Monoclinic CoAg2Cu from first principles

The starting structure is that of Cu (Fm-3m), with 1/2 of the Cu replaced by Ag and 1/4 of the Cu replaced by Co in one ordered arrangement.

Structure relaxed by PBEsol in a DFT program. Relaxed separately: the machine-learned potential SevenNet-0.

Computing times, on virtual CPUs of a shared Intel Xeon (Granite Rapids) server
Method | k-points | One run
PBEsol | 13×13×7 | 34 s on 16 CPUs
SevenNet-0 | n/a | under 1 s on 1 CPU
One run is the wall time to compute the 4-atom cell from scratch, at fixed geometry with those k-points, plus any analysis of its bands, orbitals and charges, which differs between methods.

The density of states is a broadened average over interpolated bands, and can be 20% or more from the value at the Fermi level itself. The Fermi velocity is from interpolated bands, which at times puts it 10 to 20% too low. Bulk CoAg2Cu was computed with parallel spins. At its relaxed geometry under PBEsol, the lower of two antiparallel starts ends within 15 meV per magnetic atom, so the true order is left open.

The crystal is monoclinic (C2/m). Its primitive cell in POSCAR format:
CoAg2Cu
1.0
4.4216 -1.3398 0.0181
4.4216 1.3398 0.0181
-0.7849 0 4.709
Co Cu Ag
1 1 2
Direct
0.5 0.5 0
0 0 0.5
0.7504 0.7504 0.7509
0.2496 0.2496 0.2491

Property | Method and value
Formation energy (eV/atom) | PBEsol gives 0.341, SevenNet-0 gives 0.327
Spin moment per atom (μB) | PBEsol gives 0.41
Volume per atom (Å³) | PBEsol gives 13.96, SevenNet-0 gives 15.00
Bulk modulus (GPa) | SevenNet-0 gives 112
Density of states at E_F (states/eV per atom) | PBEsol gives 0.93
Highest phonon at Γ (cm⁻¹) | PBEsol gives 236, SevenNet-0 gives 209
Mean Fermi velocity (10⁵ m/s) | PBEsol gives 2.8

It has no band gap in PBEsol, and the states at the Fermi level are mainly Co d. r2SCAN in a DFT program has no result, as it didn't converge within the allowed steps.

At 0 K, PBEsol finds no imaginary vibration at the zone centre, though SevenNet-0 finds it unstable, with imaginary vibration in a supercell of 32 atoms (down to 65i cm⁻¹). In PBEsol it is unstable against its elements.